Relaxed structures from a DFT study of Pt on Zr's site in ZrO2 (P21/c)

They can include metastable forms and reference structures, such as a clean host or a free molecule. Learned potentials proposed many of the starting structures, and made any amorphous part.

A periodic cell (O48PtZr23, charge +2), relaxed in r2SCAN:
72
Lattice="6.0144 -5.2253 -5.2696 6.0144 5.2253 -5.2696 3.4302 0 10.5104" pbc="T T T"
O 8.57 0.807 -7.092
Zr 10.304 -0.269 -6.811
Zr 7.446 2.284 -6.456
Zr 7.369 -2.847 -6.371
O 9.076 -1.798 -6.078
O 10.887 1.268 -5.427
O 11.394 -1.29 -5.211
O 6.228 -1.265 -5.148
O 6.179 5.094 -5.132
O 8.039 1.821 -4.455
O 7.967 -3.458 -4.326
Zr 9.801 2.846 -4.174
Zr 9.804 -2.438 -4.147
Zr 11.998 0.227 -3.831
Zr 6.918 0.218 -3.74
O 8.671 -0.833 -3.507
O 5.393 -3.894 -2.782
O 10.449 1.345 -2.794
O 5.325 1.364 -2.732
O 10.989 -1.37 -2.567
O 5.944 3.893 -2.59
O 5.801 -1.327 -2.511
O 12.726 0.812 -1.887
Zr 14.433 -0.225 -1.765
O 7.649 0.822 -1.821
O 2.507 0.869 -1.808
O 7.681 -4.425 -1.615
Zr 9.411 -0.224 -1.571
Zr 4.243 -0.197 -1.507
Zr 6.474 -2.77 -1.085
Zr 6.528 2.372 -1.1
O 8.243 -1.769 -0.852
O 8.29 3.398 -0.874
O 3.058 -1.75 -0.842
O 10.072 1.237 -0.148
O 4.907 1.26 -0.092
O 5.393 -1.277 0.109
O 10.58 -1.297 0.068
O 7.2 -3.446 0.83
O 7.243 1.724 0.812
O 12.377 1.729 0.817
Zr 8.969 -2.407 1.078
Zr 8.988 2.764 1.068
Zr 6.059 0.199 1.528
Zr 11.22 0.162 1.47
O 7.762 4.347 1.674
O 7.809 -0.869 1.798
O 12.96 -0.918 1.818
O 2.71 -0.781 1.796
Pt 1.004 0.254 1.894
O 9.621 -3.91 2.474
O 4.487 1.335 2.541
O 9.672 1.272 2.47
O 4.982 -1.36 2.744
O 10.136 -1.389 2.724
O 10.082 3.821 2.769
O 6.812 0.842 3.466
Zr 8.55 -0.236 3.709
Zr 3.468 -0.257 3.779
Zr 5.623 -2.852 4.139
Zr 5.635 2.386 4.128
O 7.402 -1.828 4.412
O 7.496 3.424 4.436
O 9.016 -3.97 4.989
O 4.089 1.248 5.147
O 9.232 1.346 5.109
O 4.559 -1.297 5.389
O 6.363 1.744 6.099
Zr 8.073 -2.368 6.381
Zr 8.028 2.764 6.361
Zr 5.175 0.19 6.801
O 6.916 -0.865 7.065

A periodic cell (O48PtZr23, charge +2), relaxed in HSE06:
72
Lattice="6.0144 -5.2253 -5.2696 6.0144 5.2253 -5.2696 3.4302 0 10.5104" pbc="T T T"
O 8.559 0.897 -7.109
Zr 10.222 -0.24 -6.791
Zr 7.35 -2.839 -6.359
Zr 7.369 2.386 -6.382
O 9.042 -1.762 -6.038
O 10.905 1.296 -5.425
O 11.369 -1.276 -5.177
O 6.217 -1.279 -5.14
O 6.282 4.041 -5.112
O 8.065 -3.596 -4.47
O 8.113 1.709 -4.484
Zr 9.806 2.795 -4.211
Zr 9.819 -2.421 -4.143
Zr 12.075 0.205 -3.769
Zr 6.917 0.221 -3.736
O 8.617 -0.916 -3.441
O 5.382 -3.933 -2.796
O 10.518 1.327 -2.794
O 5.354 1.399 -2.74
O 5.891 3.987 -2.589
O 10.964 -1.364 -2.539
O 5.764 -1.336 -2.511
O 7.639 -4.297 -2.012
O 7.684 0.888 -1.853
O 12.847 0.888 -1.868
O 2.518 0.906 -1.846
Zr 9.398 -0.228 -1.557
Zr 14.532 -0.247 -1.582
Zr 4.221 -0.186 -1.518
Zr 6.465 -2.767 -1.093
Zr 6.521 2.392 -1.102
O 3.058 -1.722 -0.801
O 8.194 -1.729 -0.809
O 8.196 3.546 -0.824
O 10.075 1.266 -0.158
O 4.927 1.273 -0.114
O 5.382 -1.278 0.118
O 10.525 -1.281 0.1
O 7.27 -3.559 0.713
O 7.265 1.711 0.761
O 12.397 1.713 0.768
Zr 8.957 -2.393 1.093
Zr 8.983 2.822 1.078
Zr 6.06 0.223 1.515
Zr 11.208 0.203 1.5
Pt 0.866 0.213 1.593
O 7.744 -0.924 1.829
O 2.461 -0.83 1.774
O 7.764 4.303 1.825
O 12.918 -0.923 1.851
O 4.476 1.329 2.514
O 9.653 1.328 2.48
O 9.606 -3.88 2.553
O 4.828 -1.347 2.718
O 10.101 -1.346 2.738
O 10.095 3.87 2.738
O 6.806 0.873 3.412
Zr 3.401 -0.208 3.738
Zr 8.539 -0.218 3.71
Zr 5.618 -2.85 4.14
Zr 5.629 2.384 4.155
O 7.353 -1.753 4.447
O 7.379 3.474 4.449
O 4.035 1.257 5.134
O 9.22 1.294 5.119
O 9.26 -4.053 5.304
O 4.523 -1.267 5.363
O 6.373 1.73 6.048
Zr 8.051 -2.346 6.347
Zr 8.093 2.835 6.34
Zr 5.179 0.229 6.791
O 6.891 -0.867 7.081

A periodic cell (O48PtZr23, charge +1, net moment 1 μB), relaxed in HSE06:
72
Lattice="6.0144 -5.2253 -5.2696 6.0144 5.2253 -5.2696 3.4302 0 10.5104" pbc="T T T"
O 8.554 0.907 -7.107
Zr 10.204 -0.25 -6.777
Zr 7.366 2.411 -6.379
O 9.022 -1.769 -5.976
O 10.933 1.274 -5.45
O 6.245 -1.218 -5.158
O 11.371 -1.282 -5.146
O 6.231 4.152 -5.051
O 8.127 1.692 -4.492
O 7.946 -3.764 -4.401
Zr 9.839 2.795 -4.199
Zr 9.883 -2.383 -4.14
Zr 12.098 0.227 -3.767
Zr 6.916 0.231 -3.746
O 8.593 -0.985 -3.417
O 5.404 -3.977 -2.862
O 10.497 1.316 -2.802
O 5.372 1.378 -2.753
O 5.793 -1.366 -2.528
O 10.97 -1.354 -2.541
O 5.909 3.917 -2.486
O 7.702 0.884 -1.857
O 12.818 0.913 -1.893
O 7.712 -4.327 -1.84
O 2.516 0.906 -1.811
Zr 9.412 -0.224 -1.55
Zr 4.227 -0.218 -1.543
Zr 14.563 -0.15 -1.537
Zr 6.475 -2.795 -1.123
Zr 6.534 2.362 -1.087
O 3.055 -1.717 -0.787
O 8.199 -1.716 -0.811
O 8.21 3.522 -0.782
O 10.079 1.273 -0.152
O 4.912 1.263 -0.118
O 5.393 -1.281 0.102
O 10.539 -1.261 0.095
O 7.258 -3.513 0.741
O 7.261 1.706 0.776
O 12.416 1.698 0.759
Zr 8.962 -2.382 1.06
Zr 8.968 2.851 1.111
Zr 6.058 0.212 1.51
Zr 11.21 0.229 1.497
O 7.761 -0.905 1.831
Pt 0.973 0.078 1.806
O 7.768 4.332 1.834
O 2.63 -0.961 1.869
O 12.906 -0.943 1.891
O 9.671 -3.885 2.405
O 4.485 1.325 2.488
O 9.665 1.341 2.48
O 4.939 -1.354 2.741
O 10.083 -1.337 2.719
O 10.094 3.89 2.771
O 6.833 0.931 3.384
Zr 8.522 -0.196 3.716
Zr 3.456 -0.243 3.764
Zr 5.635 -2.842 4.149
Zr 10.699 -2.825 4.058
Zr 5.662 2.405 4.153
O 7.278 -1.634 4.474
O 7.371 3.546 4.477
O 9.059 -3.723 4.881
O 4.094 1.273 5.096
O 9.219 1.341 5.113
O 4.522 -1.27 5.395
O 6.418 1.728 6.031
Zr 8.126 -2.409 6.293
Zr 8.125 2.877 6.335
Zr 5.235 0.225 6.766
O 6.914 -0.895 7.096

A periodic cell (O48PtZr23), relaxed in HSE06:
72
Lattice="6.0144 -5.2253 -5.2696 6.0144 5.2253 -5.2696 3.4302 0 10.5104" pbc="T T T"
O 8.54 0.886 -7.078
Zr 10.227 -0.245 -6.781
Zr 7.3 -2.879 -6.371
Zr 7.358 2.423 -6.371
O 9.034 -1.768 -6.024
O 10.928 1.267 -5.434
O 11.36 -1.292 -5.154
O 6.236 -1.213 -5.149
O 6.25 4.14 -5.077
O 8.097 1.751 -4.46
O 8 -3.614 -4.422
Zr 9.755 -2.448 -4.154
Zr 9.836 2.814 -4.191
Zr 12.065 0.198 -3.767
Zr 6.911 0.238 -3.74
O 8.615 -0.898 -3.442
O 5.393 -3.96 -2.837
O 10.488 1.329 -2.792
O 5.355 1.378 -2.749
O 5.805 -1.363 -2.523
O 10.948 -1.362 -2.531
O 5.905 3.902 -2.502
O 12.797 0.88 -1.88
O 7.72 -4.322 -1.841
O 2.529 0.881 -1.843
O 7.676 0.872 -1.831
Zr 4.235 -0.22 -1.544
Zr 9.404 -0.223 -1.549
Zr 14.561 -0.15 -1.546
Zr 6.48 -2.809 -1.123
Zr 6.506 2.374 -1.08
O 3.074 -1.744 -0.816
O 8.211 -1.738 -0.822
O 8.214 3.511 -0.807
O 4.921 1.252 -0.118
O 10.072 1.269 -0.143
O 5.4 -1.284 0.105
O 10.54 -1.267 0.106
O 7.248 -3.516 0.758
O 7.262 1.719 0.789
O 12.398 1.713 0.781
Zr 8.967 -2.396 1.078
Zr 8.972 2.846 1.104
Zr 6.061 0.215 1.513
Zr 11.205 0.218 1.517
O 2.683 -0.886 1.818
O 7.774 -0.897 1.817
Pt 0.978 0.101 1.8
O 7.766 4.336 1.815
O 12.921 -0.914 1.864
O 9.671 -3.9 2.42
O 4.495 1.322 2.501
O 9.657 1.344 2.49
O 4.959 -1.356 2.743
O 10.09 -1.353 2.737
O 10.099 3.887 2.754
O 6.832 0.911 3.398
Zr 3.453 -0.241 3.747
Zr 8.536 -0.213 3.72
Zr 5.657 2.406 4.143
Zr 5.639 -2.846 4.153
O 7.288 -1.661 4.458
O 7.381 3.526 4.455
O 9.034 -3.75 4.9
O 4.089 1.268 5.101
O 9.217 1.332 5.118
O 4.525 -1.272 5.382
O 6.417 1.745 6.035
Zr 8.137 -2.421 6.302
Zr 8.136 2.886 6.332
Zr 5.242 0.228 6.761
O 6.93 -0.89 7.074

A periodic cell (O48PtZr23, charge -1, net moment 1 μB), relaxed in HSE06:
72
Lattice="6.0144 -5.2253 -5.2696 6.0144 5.2253 -5.2696 3.4302 0 10.5104" pbc="T T T"
O 8.525 0.907 -7.094
Zr 10.244 -0.234 -6.803
Zr 7.345 -2.864 -6.354
Zr 7.346 2.426 -6.363
O 9.053 -1.704 -6.066
O 10.938 1.271 -5.426
O 6.234 -1.211 -5.151
O 11.385 -1.27 -5.126
O 6.232 4.08 -5.083
O 8.082 -3.436 -4.496
O 8.1 1.751 -4.458
Zr 9.768 -2.416 -4.179
Zr 9.847 2.818 -4.193
Zr 12.069 0.203 -3.756
Zr 6.918 0.23 -3.748
O 8.644 -0.858 -3.437
O 5.371 -3.967 -2.818
O 5.349 1.284 -2.775
O 10.497 1.339 -2.782
O 5.82 -1.39 -2.53
O 10.962 -1.342 -2.504
O 5.693 3.738 -2.424
O 2.546 0.88 -1.853
O 12.807 0.884 -1.865
O 7.744 -4.307 -1.832
O 7.673 0.875 -1.827
Zr 4.246 -0.238 -1.558
Zr 9.4 -0.221 -1.542
Zr 14.569 -0.161 -1.526
Zr 6.491 -2.835 -1.135
Zr 6.478 2.36 -1.087
O 3.072 -1.746 -0.814
O 8.21 -1.732 -0.817
O 8.199 3.509 -0.816
O 4.921 1.251 -0.129
O 10.067 1.275 -0.142
O 5.406 -1.28 0.097
O 10.531 -1.267 0.112
O 7.249 -3.509 0.772
O 7.253 1.723 0.807
O 12.397 1.721 0.776
Zr 8.97 -2.398 1.084
Zr 8.959 2.85 1.099
Zr 6.058 0.215 1.518
Zr 11.198 0.23 1.519
O 2.721 -0.892 1.811
O 7.774 -0.895 1.818
O 12.888 -0.892 1.818
Pt 0.987 0.074 1.795
O 7.775 4.343 1.823
O 9.677 -3.902 2.422
O 4.506 1.336 2.495
O 9.633 1.357 2.489
O 4.983 -1.352 2.746
O 10.085 -1.343 2.737
O 10.104 3.891 2.752
O 6.829 0.907 3.407
Zr 3.437 -0.24 3.732
Zr 8.537 -0.214 3.722
Zr 5.65 2.406 4.143
Zr 5.644 -2.842 4.155
O 7.297 -1.666 4.458
O 7.365 3.522 4.455
O 9.055 -3.758 4.904
O 4.086 1.267 5.101
O 9.214 1.321 5.114
O 4.514 -1.272 5.377
O 6.408 1.733 6.037
Zr 8.155 -2.444 6.309
Zr 8.118 2.872 6.355
Zr 5.236 0.219 6.763
O 6.923 -0.916 7.075

A periodic cell (O48PtZr23, charge -2), relaxed in HSE06:
72
Lattice="6.0144 -5.2253 -5.2696 6.0144 5.2253 -5.2696 3.4302 0 10.5104" pbc="T T T"
O 8.485 0.806 -7.075
Zr 10.338 -0.191 -6.848
Zr 7.422 -2.824 -6.357
Zr 7.363 2.358 -6.387
O 9.099 -1.708 -6.076
O 10.937 1.257 -5.323
O 6.252 -1.289 -5.155
O 6.194 3.807 -5.199
O 11.446 -1.25 -5.135
O 8.099 1.767 -4.452
O 8.095 -3.291 -4.371
Zr 9.863 -2.347 -4.178
Zr 9.844 2.845 -4.187
Zr 4.72 -2.454 -4.112
Zr 6.931 0.203 -3.762
Zr 12.073 0.244 -3.731
O 8.706 -0.803 -3.463
O 5.366 1.271 -2.792
O 10.509 1.364 -2.738
O 5.134 -3.756 -2.595
O 5.877 -1.328 -2.54
O 10.984 -1.329 -2.511
O 5.665 3.723 -2.441
O 2.625 0.945 -1.901
O 7.671 0.863 -1.829
O 12.834 0.864 -1.819
O 7.66 -4.356 -1.606
Zr 14.56 -0.251 -1.57
Zr 4.273 -0.243 -1.563
Zr 9.395 -0.216 -1.533
Zr 6.476 -2.87 -1.13
Zr 6.475 2.38 -1.125
O 3.101 -1.793 -0.872
O 8.235 3.437 -0.869
O 8.232 -1.735 -0.824
O 4.915 1.269 -0.135
O 10.064 1.265 -0.133
O 5.398 -1.254 0.096
O 10.545 -1.272 0.112
Pt 1.209 0.178 0.715
O 7.236 1.745 0.818
O 12.371 1.745 0.8
O 7.215 -3.425 0.883
Zr 8.969 -2.403 1.085
Zr 8.976 2.826 1.06
Zr 6.048 0.212 1.52
Zr 11.212 0.214 1.513
O 2.711 -0.766 1.676
O 7.798 -0.857 1.796
O 12.913 -0.881 1.774
O 7.806 4.361 1.788
O 9.678 -3.91 2.483
O 9.627 1.345 2.481
O 4.504 1.374 2.497
O 10.098 -1.372 2.738
O 4.951 -1.346 2.719
O 10.132 3.869 2.717
O 6.809 0.855 3.43
Zr 3.285 -0.174 3.666
Zr 8.537 -0.249 3.724
Zr 5.629 2.381 4.148
Zr 5.621 -2.817 4.154
O 7.359 -1.762 4.426
O 7.335 3.484 4.421
O 9.167 -3.958 5.089
O 9.222 1.222 5.108
O 4.064 1.269 5.129
O 4.521 -1.269 5.36
O 6.395 1.712 6.025
Zr 8.112 2.832 6.381
Zr 5.213 0.21 6.758
O 6.936 -0.904 7.056

A periodic cell (O48PtZr23, charge -3, net moment 1 μB), relaxed in HSE06:
72
Lattice="6.0144 -5.2253 -5.2696 6.0144 5.2253 -5.2696 3.4302 0 10.5104" pbc="T T T"
O 8.483 0.796 -7.072
Zr 10.338 -0.201 -6.849
Zr 7.369 2.369 -6.392
Zr 7.399 -2.868 -6.317
O 9.102 -1.71 -6.083
O 10.959 1.232 -5.329
O 6.153 3.762 -5.261
O 6.26 -1.271 -5.153
O 11.455 -1.262 -5.141
O 8.102 1.765 -4.46
O 8.102 -3.282 -4.386
Zr 9.852 -2.352 -4.192
Zr 9.87 2.83 -4.175
Zr 4.724 -2.46 -4.124
Zr 6.929 0.205 -3.771
Zr 12.084 0.234 -3.73
O 8.705 -0.799 -3.466
O 5.373 1.273 -2.797
O 10.5 1.354 -2.74
O 5.139 -3.762 -2.597
O 5.884 -1.33 -2.539
O 10.978 -1.331 -2.519
O 5.667 3.72 -2.451
O 2.654 0.968 -1.937
O 7.673 0.861 -1.826
O 12.81 0.861 -1.826
O 7.673 -4.365 -1.583
Zr 4.269 -0.244 -1.573
Zr 9.395 -0.218 -1.535
Zr 14.589 -0.216 -1.54
Zr 6.48 -2.882 -1.138
Zr 6.474 2.379 -1.126
O 3.129 -1.814 -0.88
O 8.238 -1.744 -0.831
O 8.227 3.43 -0.849
O 4.92 1.26 -0.14
O 10.057 1.264 -0.134
O 5.409 -1.261 0.095
O 10.545 -1.266 0.11
Pt 1.226 0.135 0.63
O 7.237 1.748 0.818
O 12.346 1.76 0.817
O 7.217 -3.418 0.893
Zr 8.98 -2.41 1.083
Zr 8.975 2.833 1.07
Zr 6.056 0.207 1.521
Zr 11.207 0.212 1.518
O 2.789 -0.87 1.785
O 12.912 -0.877 1.769
O 7.815 -0.849 1.784
O 7.816 4.368 1.802
O 9.686 -3.927 2.464
O 9.632 1.35 2.482
O 4.506 1.362 2.488
O 5.045 -1.358 2.733
O 10.088 -1.386 2.735
O 10.155 3.873 2.702
O 6.832 0.887 3.407
Zr 3.296 -0.199 3.666
Zr 8.543 -0.249 3.725
Zr 5.636 2.385 4.137
Zr 5.633 -2.818 4.156
O 7.309 -1.686 4.446
O 7.298 3.523 4.428
O 8.964 -3.787 4.977
O 9.221 1.216 5.105
O 4.081 1.28 5.128
O 4.504 -1.264 5.353
O 6.41 1.705 6.003
Zr 8.105 2.832 6.364
Zr 5.221 0.21 6.75
O 6.938 -0.898 7.058

A periodic cell (O48PtZr23, charge -4), relaxed in HSE06:
72
Lattice="6.0144 -5.2253 -5.2696 6.0144 5.2253 -5.2696 3.4302 0 10.5104" pbc="T T T"
O 8.455 0.813 -7.08
Zr 10.316 -0.206 -6.833
Zr 7.34 2.419 -6.365
O 9.078 -1.702 -6.135
O 10.905 1.214 -5.299
O 6.166 3.835 -5.314
O 6.293 -1.284 -5.166
O 11.415 -1.305 -5.128
O 8.228 -3.509 -4.758
O 8.087 1.738 -4.464
Zr 4.766 -2.491 -4.158
Zr 9.8 -2.403 -4.214
Zr 9.844 2.823 -4.155
Zr 6.918 0.199 -3.764
Zr 12.089 0.222 -3.759
O 8.678 -0.845 -3.479
Pt 7.675 -4.057 -3.005
O 5.365 1.303 -2.81
O 10.489 1.342 -2.722
O 5.004 -3.727 -2.566
O 5.839 -1.297 -2.54
O 10.967 -1.322 -2.512
O 5.67 3.741 -2.456
O 2.561 0.88 -1.944
O 7.664 0.836 -1.83
O 12.805 0.825 -1.82
Zr 4.251 -0.242 -1.591
Zr 9.404 -0.229 -1.545
Zr 14.601 -0.218 -1.539
O 7.385 -4.661 -1.123
Zr 6.439 -2.844 -1.069
Zr 6.471 2.384 -1.141
O 8.289 3.333 -0.86
O 3.077 -1.756 -0.845
O 8.211 -1.735 -0.793
O 4.941 1.246 -0.184
O 10.078 1.249 -0.125
O 5.372 -1.256 0.092
O 10.541 -1.268 0.094
O 12.389 1.745 0.78
O 7.237 1.752 0.816
O 7.139 -3.307 1.015
Zr 8.956 -2.392 1.073
Zr 8.981 2.824 1.069
Zr 6.078 0.21 1.511
Zr 11.225 0.229 1.516
O 12.922 -0.859 1.743
O 7.85 -0.8 1.779
O 7.82 4.376 1.759
O 2.773 -1.003 1.884
O 9.677 -3.906 2.408
O 4.632 1.364 2.452
O 9.626 1.369 2.486
O 10.094 -1.356 2.695
O 10.15 3.891 2.675
O 5.086 -1.355 2.753
O 6.861 0.877 3.439
Zr 3.297 -0.262 3.681
Zr 8.55 -0.232 3.721
Zr 10.778 -2.861 4.06
Zr 5.657 -2.841 4.136
Zr 5.642 2.392 4.124
O 7.363 -1.728 4.406
O 7.297 3.53 4.402
O 9.112 -3.837 4.94
O 9.211 1.22 5.114
O 4.071 1.277 5.081
O 4.534 -1.284 5.352
O 6.41 1.738 6.012
Zr 8.165 2.89 6.321
Zr 5.243 0.207 6.702
O 6.953 -0.907 7.008

A periodic cell (O48PtZr23, charge +2), relaxed in DD-RSH-CAM:
72
Lattice="6.0144 -5.2253 -5.2696 6.0144 5.2253 -5.2696 3.4302 0 10.5104" pbc="T T T"
O 8.58 0.917 -7.138
Zr 10.219 -0.243 -6.789
Zr 7.358 -2.842 -6.358
Zr 7.379 2.381 -6.388
O 9.027 -1.744 -6.011
O 10.921 1.301 -5.44
O 11.352 -1.278 -5.164
O 6.2 -1.283 -5.128
O 6.273 4.041 -5.102
O 8.075 -3.63 -4.492
O 8.135 1.681 -4.514
Zr 9.803 2.799 -4.209
Zr 9.817 -2.418 -4.137
Zr 12.081 0.21 -3.772
Zr 6.924 0.223 -3.741
O 8.6 -0.943 -3.412
O 5.395 -3.932 -2.81
O 10.535 1.324 -2.807
O 5.373 1.398 -2.756
O 5.878 4.001 -2.58
O 10.948 -1.363 -2.527
O 5.746 -1.334 -2.498
O 7.647 -4.271 -2.037
O 2.536 0.933 -1.871
O 7.704 0.913 -1.883
O 12.868 0.914 -1.897
Zr 14.527 -0.256 -1.582
Zr 9.393 -0.232 -1.554
Zr 4.215 -0.189 -1.514
Zr 6.469 -2.767 -1.096
Zr 6.527 2.388 -1.107
O 3.047 -1.705 -0.779
O 8.175 -1.702 -0.778
O 8.178 3.565 -0.795
O 10.093 1.266 -0.171
O 4.942 1.275 -0.127
O 5.369 -1.282 0.129
O 10.509 -1.285 0.115
O 7.285 -3.578 0.688
O 7.281 1.687 0.733
O 12.416 1.688 0.739
Zr 8.952 -2.391 1.098
Zr 8.98 2.823 1.078
Zr 6.065 0.226 1.512
Zr 11.216 0.203 1.496
Pt 0.863 0.217 1.591
O 2.44 -0.847 1.8
O 12.904 -0.951 1.879
O 7.729 -0.946 1.856
O 7.747 4.278 1.852
O 9.623 -3.884 2.547
O 4.492 1.327 2.502
O 9.673 1.324 2.465
O 4.808 -1.347 2.73
O 10.079 3.87 2.749
O 10.087 -1.347 2.753
O 6.828 0.903 3.381
Zr 3.385 -0.209 3.735
Zr 8.535 -0.22 3.711
Zr 5.622 -2.854 4.136
Zr 5.633 2.379 4.154
O 7.328 -1.718 4.476
O 7.358 3.502 4.478
O 4.05 1.259 5.121
O 9.238 1.297 5.105
O 9.272 -4.056 5.31
O 4.503 -1.267 5.373
O 6.393 1.704 6.022
Zr 8.042 -2.338 6.348
Zr 8.092 2.84 6.34
Zr 5.182 0.231 6.788
O 6.869 -0.892 7.11

A periodic cell (O48PtZr23, charge +1, net moment 1 μB), relaxed in DD-RSH-CAM:
72
Lattice="6.0144 -5.2253 -5.2696 6.0144 5.2253 -5.2696 3.4302 0 10.5104" pbc="T T T"
O 8.558 0.917 -7.124
Zr 10.199 -0.243 -6.775
Zr 7.368 2.406 -6.378
O 9.02 -1.758 -5.959
O 10.946 1.275 -5.455
O 6.236 -1.22 -5.152
O 11.37 -1.276 -5.134
O 6.203 4.132 -5.035
O 8.138 1.678 -4.509
O 7.975 -3.787 -4.404
Zr 9.834 2.798 -4.194
Zr 9.91 -2.362 -4.141
Zr 6.922 0.23 -3.75
Zr 12.112 0.236 -3.763
O 8.59 -1.002 -3.404
O 5.399 -3.976 -2.865
O 10.517 1.318 -2.808
O 5.388 1.372 -2.762
O 5.781 -1.366 -2.522
O 10.965 -1.348 -2.531
O 5.882 3.91 -2.468
O 7.704 -4.327 -1.857
O 7.717 0.896 -1.879
O 12.836 0.939 -1.91
O 2.52 0.915 -1.816
Zr 9.411 -0.224 -1.551
Zr 4.223 -0.223 -1.545
Zr 14.559 -0.148 -1.528
Zr 6.474 -2.801 -1.128
Zr 6.543 2.354 -1.09
O 3.044 -1.708 -0.772
O 8.188 -1.701 -0.797
O 8.197 3.533 -0.769
O 10.095 1.274 -0.163
O 4.926 1.267 -0.127
O 5.377 -1.281 0.109
O 10.522 -1.262 0.103
O 7.268 -3.522 0.721
O 12.427 1.683 0.739
O 7.271 1.689 0.755
Zr 8.954 -2.379 1.059
Zr 8.96 2.854 1.111
Zr 6.063 0.211 1.51
Zr 11.215 0.233 1.494
O 7.749 -0.918 1.847
Pt 0.951 0.045 1.822
O 2.627 -0.972 1.881
O 12.894 -0.956 1.908
O 7.761 4.32 1.856
O 9.687 -3.879 2.393
O 4.501 1.333 2.476
O 9.677 1.344 2.466
O 10.07 -1.331 2.724
O 4.93 -1.347 2.753
O 10.079 3.892 2.786
O 6.845 0.947 3.366
Zr 8.514 -0.195 3.714
Zr 3.443 -0.242 3.761
Zr 10.703 -2.811 4.038
Zr 5.64 -2.836 4.149
Zr 5.665 2.403 4.153
O 7.275 -1.622 4.491
O 7.352 3.564 4.498
O 9.089 -3.717 4.872
O 4.106 1.276 5.082
O 9.229 1.337 5.103
O 4.502 -1.269 5.406
O 6.423 1.709 6.015
Zr 8.125 -2.413 6.292
Zr 8.114 2.871 6.337
Zr 5.234 0.223 6.763
O 6.9 -0.911 7.113

A periodic cell (O48PtZr23), relaxed in DD-RSH-CAM:
72
Lattice="6.0144 -5.2253 -5.2696 6.0144 5.2253 -5.2696 3.4302 0 10.5104" pbc="T T T"
O 8.561 0.909 -7.111
Zr 10.224 -0.246 -6.777
Zr 7.308 -2.881 -6.371
Zr 7.37 2.414 -6.38
O 9.02 -1.745 -5.997
O 10.947 1.27 -5.451
O 11.342 -1.295 -5.14
O 6.214 -1.206 -5.135
O 6.224 4.142 -5.062
O 8.122 1.715 -4.495
O 8 -3.636 -4.434
Zr 9.748 -2.446 -4.15
Zr 9.831 2.815 -4.189
Zr 12.073 0.201 -3.771
Zr 6.918 0.243 -3.743
O 8.597 -0.927 -3.41
O 5.41 -3.955 -2.853
O 10.505 1.322 -2.81
O 5.377 1.382 -2.764
O 5.789 -1.354 -2.506
O 10.932 -1.362 -2.515
O 5.899 3.923 -2.485
O 7.724 -4.31 -1.867
O 2.544 0.905 -1.867
O 7.698 0.904 -1.861
O 12.816 0.911 -1.91
Zr 4.228 -0.225 -1.542
Zr 9.4 -0.226 -1.546
Zr 14.556 -0.156 -1.542
Zr 6.484 -2.808 -1.126
Zr 6.515 2.372 -1.082
O 3.058 -1.72 -0.787
O 8.193 -1.711 -0.792
O 8.198 3.535 -0.779
O 10.091 1.268 -0.159
O 4.939 1.254 -0.133
O 5.384 -1.289 0.12
O 10.521 -1.27 0.123
O 7.264 -3.54 0.731
O 7.279 1.691 0.76
O 12.418 1.686 0.75
Zr 8.961 -2.394 1.082
Zr 8.965 2.85 1.106
Zr 6.066 0.217 1.51
Zr 11.215 0.217 1.511
O 2.66 -0.917 1.848
O 7.755 -0.924 1.848
Pt 0.981 0.097 1.8
O 7.748 4.308 1.844
O 12.914 -0.939 1.891
O 9.687 -3.902 2.408
O 4.508 1.315 2.485
O 9.677 1.338 2.469
O 4.943 -1.356 2.759
O 10.073 -1.352 2.753
O 10.081 3.883 2.771
O 6.852 0.94 3.368
Zr 8.53 -0.214 3.722
Zr 3.446 -0.245 3.75
Zr 5.66 2.401 4.141
Zr 5.642 -2.85 4.15
O 7.276 -1.64 4.486
O 7.353 3.558 4.486
O 9.04 -3.734 4.876
O 4.106 1.269 5.086
O 9.234 1.343 5.101
O 4.506 -1.272 5.396
O 6.435 1.718 6.007
Zr 8.137 -2.419 6.306
Zr 8.133 2.892 6.327
Zr 5.248 0.231 6.759
O 6.91 -0.918 7.104

A periodic cell (O48PtZr23, charge -1, net moment 1 μB), relaxed in DD-RSH-CAM:
72
Lattice="6.0144 -5.2253 -5.2696 6.0144 5.2253 -5.2696 3.4302 0 10.5104" pbc="T T T"
O 8.543 0.934 -7.13
Zr 10.236 -0.234 -6.8
Zr 7.357 -2.862 -6.36
Zr 7.356 2.418 -6.37
O 9.036 -1.666 -6.038
O 10.958 1.273 -5.443
O 11.37 -1.271 -5.111
O 6.214 -1.209 -5.135
O 6.206 4.079 -5.064
O 8.106 -3.452 -4.531
O 8.123 1.718 -4.493
Zr 9.766 -2.41 -4.178
Zr 9.843 2.818 -4.193
Zr 6.926 0.234 -3.752
Zr 12.075 0.205 -3.758
O 8.624 -0.89 -3.404
O 5.383 -3.966 -2.83
O 5.366 1.277 -2.791
O 10.514 1.336 -2.8
O 5.804 -1.391 -2.515
O 10.948 -1.338 -2.485
O 5.668 3.73 -2.404
O 7.755 -4.288 -1.863
O 2.565 0.906 -1.88
O 7.694 0.905 -1.857
O 12.827 0.915 -1.894
Zr 4.242 -0.243 -1.558
Zr 9.396 -0.223 -1.539
Zr 14.563 -0.163 -1.521
Zr 6.496 -2.835 -1.134
Zr 6.484 2.353 -1.087
O 3.055 -1.719 -0.786
O 8.192 -1.708 -0.788
O 8.181 3.536 -0.788
O 10.086 1.276 -0.158
O 4.939 1.25 -0.145
O 5.387 -1.283 0.115
O 10.511 -1.269 0.128
O 7.269 -3.538 0.744
O 12.416 1.693 0.744
O 7.272 1.696 0.78
Zr 8.964 -2.394 1.09
Zr 8.951 2.854 1.102
Zr 6.062 0.22 1.516
Zr 11.204 0.231 1.512
O 2.7 -0.925 1.845
O 7.753 -0.922 1.849
O 12.875 -0.914 1.842
Pt 0.988 0.066 1.801
O 7.757 4.316 1.853
O 9.693 -3.903 2.408
O 4.52 1.331 2.481
O 9.651 1.354 2.47
O 4.968 -1.348 2.763
O 10.068 -1.336 2.751
O 10.087 3.892 2.772
O 6.847 0.933 3.379
Zr 3.432 -0.243 3.737
Zr 8.531 -0.216 3.726
Zr 5.655 2.404 4.139
Zr 5.647 -2.844 4.152
O 7.284 -1.646 4.485
O 7.343 3.553 4.486
O 9.067 -3.744 4.887
O 4.103 1.269 5.085
O 9.232 1.328 5.098
O 4.496 -1.272 5.394
O 6.423 1.706 6.009
Zr 8.151 -2.442 6.31
Zr 8.11 2.872 6.357
Zr 5.242 0.223 6.761
O 6.906 -0.942 7.103
